Crystal record: Ti4W (P21/m)

The starting structure is a calculated one from the Alexandria database (agm005545474).

We optimised the atoms and lattice with plane-wave r2SCAN in our DFT code, keeping the symmetry. We then ran the hybrid HSE06 (our DFT code) on the result. For comparison we relaxed it with PBEsol (our DFT code) and the machine-learned potential PET-MAD-S 1.6.

Computing times, on virtual CPUs of a shared AMD EPYC server
Method | k-points | One run
r2SCAN (our DFT code) | 7×8×5 | 2.1 min on 1 CPU
r2SCAN (VASP) | 7×8×5 | not given
PBEsol (our DFT code) | 7×8×5 | 75 s on 1 CPU
r2SCAN+SOC (our DFT code) | 7×8×5 | 3.5 min on 4 CPUs
HSE06 (our DFT code) | 7×8×5 | 3.5 min on 8 CPUs
HISS (our DFT code) | 7×8×5 | 3.9 min on 8 CPUs
PET-MAD-S 1.6 | n/a | under 1 s on 1 CPU
One run is the wall time to compute the 10-atom cell from scratch, at fixed geometry with those k-points, plus any analysis of its bands, orbitals and charges, which differs between methods.

HSE06 tends to make a metal's bands too wide and its moments too large, so a GGA is often nearer to measurement. The density of states is a broadened average over interpolated bands, and can be 20% or more from the value at the Fermi level itself.

data_Ti4W
_symmetry_space_group_name_H-M 'P21/m'
_symmetry_Int_Tables_number 11
_cell_length_a 5.212
_cell_length_b 4.603
_cell_length_c 7.148
_cell_angle_alpha 90
_cell_angle_beta 101.29
_cell_angle_gamma 90
loop_
_atom_site_label
_atom_site_fract_x
_atom_site_fract_y
_atom_site_fract_z
Ti1 0.0359 0.75 0.3467
Ti2 0.7014 0.25 0.2725
Ti3 0.4519 0.75 0.1304
Ti4 0.1301 0.25 0.0807
W1 0.3435 0.25 0.4633

Formation energy (eV/atom): r2SCAN gives 0.051, PBEsol gives 0.035, PET-MAD-S 1.6 gives 0.049
Volume per atom (Å³): r2SCAN gives 16.82, PBEsol gives 16.25, PET-MAD-S 1.6 gives 16.91
Bulk modulus (GPa): PBEsol gives 138, PET-MAD-S 1.6 gives 117
Density of states at E_F (states/eV per atom): r2SCAN gives 1.23, HSE06 gives 0.66, PBEsol gives 1.56
Shear modulus (GPa): PBEsol gives 31, PET-MAD-S 1.6 gives 41
Debye temperature from elasticity (K): PBEsol gives 267, PET-MAD-S 1.6 gives 308
Highest phonon at Γ (cm⁻¹): PBEsol gives 269, PET-MAD-S 1.6 gives 271

It has no band gap in r2SCAN, and the states at the Fermi level are mainly Ti d. It has none in HSE06 or HISS either.

At 0 K, PBEsol finds no imaginary vibration at the zone centre. In r2SCAN it is unstable against its elements.